Relaxed structures: Co4Si

In Co4Si, the spins of the Co atoms were started parallel, alternating in sign from one plane of Co to the next, or absent. The atoms, the lattice and the sizes of the moments relaxed in each state.

Co4Si (I4/m), spins ferromagnetic, relaxed in r2SCAN (our DFT code):
{"group": "I4/m", "cell": {"a": 5.486, "c": 3.596}, "sites": [["Co", "8h", 0.103, 0.6972, 0.5], ["Si", "2a", 0, 0, 0]]}

Co4Si (I4/m), spins ferromagnetic, relaxed in PBEsol (VASP):
{"group": "I4/m", "cell": {"a": 5.429, "c": 3.479}, "sites": [["Co", "8h", 0.1013, 0.6969, 0.5], ["Si", "2a", 0, 0, 0]]}

Co4Si (I4/m), spins alternating (001) planes, relaxed in r2SCAN (our DFT code):
{"group": "I4/m", "cell": {"a": 5.397, "c": 3.468}, "sites": [["Co", "8h", 0.1022, 0.3032, 0.5], ["Si", "2a", 0, 0, 0]]}

Co4Si (I4/m), spins alternating (001) planes, relaxed in PBEsol (VASP):
{"group": "I4/m", "cell": {"a": 5.387, "c": 3.46}, "sites": [["Co", "8h", 0.1025, 0.3033, 0.5], ["Si", "2a", 0, 0, 0]]}

Co4Si (I4/m), no spin, relaxed in r2SCAN (our DFT code):
{"group": "I4/m", "cell": {"a": 5.397, "c": 3.468}, "sites": [["Co", "8h", 0.1022, 0.6968, 0.5], ["Si", "2a", 0, 0, 0]]}

Co4Si (I4/m), no spin, relaxed in PBEsol (VASP):
{"group": "I4/m", "cell": {"a": 5.387, "c": 3.46}, "sites": [["Co", "8h", 0.1025, 0.6967, 0.5], ["Si", "2a", 0, 0, 0]]}
